Relaxed structures: Co2SiGe2

In Co2SiGe2, every Si atom was replaced by Zn, Cd or Pb. Each began in the structure of Co2SiGe2, and the atoms and the lattice relaxed within its symmetry.

Co2SiGe2 (P-3m1), relaxed in BLYP (Quantum ESPRESSO):
{"group": "P-3m1", "cell": {"a": 3.991, "c": 5.177}, "sites": [["Co", "2d", "1/3", "2/3", 0.1525], ["Ge", "2d", "1/3", "2/3", 0.6497], ["Si", "1a", 0, 0, 0]]}

Co2SiGe2 (P-3m1), relaxed in SCAN+rVV10 (VASP):
{"group": "P-3m1", "cell": {"a": 3.906, "c": 4.771}, "sites": [["Co", "2d", "1/3", "2/3", 0.1499], ["Ge", "2d", "1/3", "2/3", 0.6501], ["Si", "1a", 0, 0, 0]]}

Co2SiGe2 (P-3m1), relaxed in HSE06 (our DFT code):
{"group": "P-3m1", "cell": {"a": 3.906, "c": 4.768}, "sites": [["Co", "2d", "1/3", "2/3", 0.1493], ["Ge", "2d", "1/3", "2/3", 0.6497], ["Si", "1a", 0, 0, 0]]}

Co2ZnGe2 (P-3m1), relaxed in HISS (our DFT code):
{"group": "P-3m1", "cell": {"a": 3.983, "c": 4.675}, "sites": [["Co", "2d", "1/3", "2/3", 0.1685], ["Ge", "2d", "1/3", "2/3", 0.6629], ["Zn", "1a", 0, 0, 0]]}

Co2CdGe2 (P-3m1), relaxed in PBEsol (our DFT code):
{"group": "P-3m1", "cell": {"a": 4.262, "c": 4.656}, "sites": [["Cd", "1a", 0, 0, 0], ["Co", "2d", "1/3", "2/3", 0.1585], ["Ge", "2d", "1/3", "2/3", 0.6553]]}

Co2CdGe2 (P-3m1), relaxed in HSE06 (our DFT code):
{"group": "P-3m1", "cell": {"a": 4.265, "c": 4.652}, "sites": [["Cd", "1a", 0, 0, 0], ["Co", "2d", "1/3", "2/3", 0.1666], ["Ge", "2d", "1/3", "2/3", 0.6607]]}

Co2CdGe2 (P-3m1), relaxed in HISS (our DFT code):
{"group": "P-3m1", "cell": {"a": 4.193, "c": 4.686}, "sites": [["Cd", "1a", 0, 0, 0], ["Co", "2d", "1/3", "2/3", 0.18], ["Ge", "2d", "1/3", "2/3", 0.6675]]}

Co2PbGe2 (P-3m1), unstable to distortion according to a learned potential, relaxed in PBEsol (our DFT code):
{"group": "P-3m1", "cell": {"a": 4.447, "c": 4.631}, "sites": [["Co", "2d", "1/3", "2/3", 0.1404], ["Ge", "2d", "1/3", "2/3", 0.6367], ["Pb", "1a", 0, 0, 0]]}

Co2PbGe2 (P-3m1), unstable to distortion according to a learned potential, relaxed in BLYP (Quantum ESPRESSO):
{"group": "P-3m1", "cell": {"a": 4.712, "c": 4.703}, "sites": [["Co", "2d", "1/3", "2/3", 0.1348], ["Ge", "2d", "1/3", "2/3", 0.633], ["Pb", "1a", 0, 0, 0]]}

Co2PbGe2 (P-3m1), unstable to distortion according to a learned potential, relaxed in SCAN+rVV10 (VASP):
{"group": "P-3m1", "cell": {"a": 4.424, "c": 4.621}, "sites": [["Co", "2d", "1/3", "2/3", 0.1452], ["Ge", "2d", "1/3", "2/3", 0.6396], ["Pb", "1a", 0, 0, 0]]}

Co2PbGe2 (P-3m1), unstable to distortion according to a learned potential, relaxed in HSE06 (our DFT code):
{"group": "P-3m1", "cell": {"a": 4.471, "c": 4.58}, "sites": [["Co", "2d", "1/3", "2/3", 0.1355], ["Ge", "2d", "1/3", "2/3", 0.636], ["Pb", "1a", 0, 0, 0]]}

Co2PbGe2 (P-3m1), unstable to distortion according to a learned potential, relaxed in HISS (our DFT code):
{"group": "P-3m1", "cell": {"a": 4.446, "c": 4.549}, "sites": [["Co", "2d", "1/3", "2/3", 0.1356], ["Ge", "2d", "1/3", "2/3", 0.6371], ["Pb", "1a", 0, 0, 0]]}

Co2PbGe2 (P-3m1), unstable to distortion according to a learned potential, relaxed in LDA (CP2K):
{"group": "P-3m1", "cell": {"a": 4.393, "c": 4.582}, "sites": [["Co", "2d", "1/3", "2/3", 0.1396], ["Ge", "2d", "1/3", "2/3", 0.6367], ["Pb", "1a", 0, 0, 0]]}

Co2ZnGe2 (P-3m1), held on the lattice of Co2SiGe2, relaxed in r2SCAN (our DFT code):
{"group": "P-3m1", "cell": {"a": 3.925, "c": 4.813}, "sites": [["Co", "2d", "1/3", "2/3", 0.1669], ["Ge", "2d", "1/3", "2/3", 0.66], ["Zn", "1a", 0, 0, 0]]}

Co2ZnGe2 (P-3m1), held on the lattice of Co2SiGe2, relaxed in PBEsol (our DFT code):
{"group": "P-3m1", "cell": {"a": 3.921, "c": 4.816}, "sites": [["Co", "2d", "1/3", "2/3", 0.1663], ["Ge", "2d", "1/3", "2/3", 0.6599], ["Zn", "1a", 0, 0, 0]]}

Co2ZnGe2 (P-3m1), held on the lattice of Co2SiGe2, relaxed in HSE06 (our DFT code):
{"group": "P-3m1", "cell": {"a": 3.905, "c": 4.771}, "sites": [["Co", "2d", "1/3", "2/3", 0.1694], ["Ge", "2d", "1/3", "2/3", 0.6601], ["Zn", "1a", 0, 0, 0]]}

Co2ZnGe2 (P-3m1), held on the lattice of Co2SiGe2, relaxed in HISS (our DFT code):
{"group": "P-3m1", "cell": {"a": 3.892, "c": 4.687}, "sites": [["Co", "2d", "1/3", "2/3", 0.1688], ["Ge", "2d", "1/3", "2/3", 0.6607], ["Zn", "1a", 0, 0, 0]]}
